Trigonal Ca2Pd3Ga from first principles

This crystal was derived from Ca2Pd3Si (R-3m) by replacing Si by Ga.

We optimised the atoms and lattice with plane-wave r2SCAN in our DFT code, keeping the symmetry. For comparison we relaxed it with the hybrid HSE06 (our DFT code).

Computing times, on virtual CPUs of a shared AMD EPYC server
Method | k-points | One run
r2SCAN (our DFT code) | 8×8×8 | 47 s on 1 CPU
SCAN+rVV10 (VASP) | 8×8×8 | not given
SCAN (VASP) | 8×8×8 | not given
HSE06 (our DFT code) | 7×7×7 | 47 s on 6 CPUs
One run is the wall time to compute the 6-atom cell from scratch, at fixed geometry with those k-points, plus any analysis of its bands, orbitals and charges, which differs between methods.

The plasma energy is the unscreened one, from the bands' slopes on the Fermi surface, which was sampled on a fine grid of its own, and not on the k-mesh. It is not the plasmon's energy, which is shifted by transitions between bands. Among metals that have been measured, Drude fits to optical data mostly come within 10% of such values for simple and noble metals. They are up to about 40% lower for transition metals and their compounds, and lower still for strongly correlated ones. The mean over directions is a root mean square. The resistivity is only the part that phonons cause in a perfect, ordered crystal, by the Boltzmann equation with harmonic phonons and no thermal expansion. In tests, half of 74 compounds measured 1.1 to 2 times r2SCAN's value, or 1.2 to 2.1 times PBEsol's, in part from their defects. A quarter measured more, carbides often several times as much, and a few about a third less than was computed. The mean over directions is the inverse of the mean conductivity, and is near a polycrystal's value. HSE06 tends to make a metal's bands too wide and its moments too large, so a GGA is often nearer to measurement.

Formation energy (eV/atom): r2SCAN gives −0.814, HSE06 gives −0.895
Volume per atom (Å³): r2SCAN gives 18.74, HSE06 gives 19.05
Resistivity from phonons at 300 K (mean over directions), in μΩ cm: r2SCAN gives 15.3
Drude plasma energy (mean over directions), in eV: r2SCAN gives 4.57

It has no band gap in r2SCAN. It has none in HSE06 either.

The measured lattice constant a is 5.6326 Å (Toombs et al., 2018), while r2SCAN gives 5.625 Å. The measured lattice constant c is 12.3 Å (Toombs et al., 2018), while r2SCAN gives 12.308 Å. The measured volume per atom is 18.78 Å³ (Toombs et al., 2018), while r2SCAN gives 18.74 Å³.

At 0 K, r2SCAN finds no imaginary vibration in a supercell of 48 atoms.

data_Ca2Pd3Ga
_symmetry_space_group_name_H-M 'R-3m'
_symmetry_Int_Tables_number 166
_cell_length_a 5.625
_cell_length_b 5.625
_cell_length_c 12.308
_cell_angle_alpha 90
_cell_angle_beta 90
_cell_angle_gamma 120
loop_
_atom_site_label
_atom_site_fract_x
_atom_site_fract_y
_atom_site_fract_z
Ga1 0 0 0
Ca1 0 0 0.372
Pd1 0 0.5 0.5